Relaxed structures: CdTe

Films of CdTe with (110) faces were cut to different thicknesses. Each has the bulk's composition, and bare surfaces. The in-plane lattice was held at the bulk's, and all atoms relaxed.

The (110) surface of CdTe (F-43m), 11.3 Å film, relaxed in LDA (VASP):
10
Lattice="6.4228 0 0 0 4.5416 0 0 0 22.0633" pbc="T T F"
Te 4.866 0 6.274
Cd 3.575 2.271 7.064
Cd 6.256 0 8.667
Te 1.458 2.271 8.787
Te 4.731 0 11.032
Cd 3.101 2.271 11.032
Te 1.458 2.271 13.276
Cd 6.256 0 13.396
Cd 3.575 2.271 14.999
Te 4.866 0 15.79

The (110) surface of CdTe (F-43m), 13.6 Å film, relaxed in LDA (VASP):
12
Lattice="6.4228 0 0 0 4.5416 0 0 0 24.3291" pbc="T T F"
Te 4.86 0 6.25
Cd 3.59 2.271 7.088
Cd 6.294 0 8.609
Te 1.485 2.271 8.833
Te 4.736 0 10.957
Cd 3.121 2.271 11.107
Cd 6.333 0 13.222
Te 1.525 2.271 13.372
Te 4.696 0 15.496
Cd 3.083 2.271 15.72
Cd 0.378 0 17.241
Te 1.648 2.271 18.08
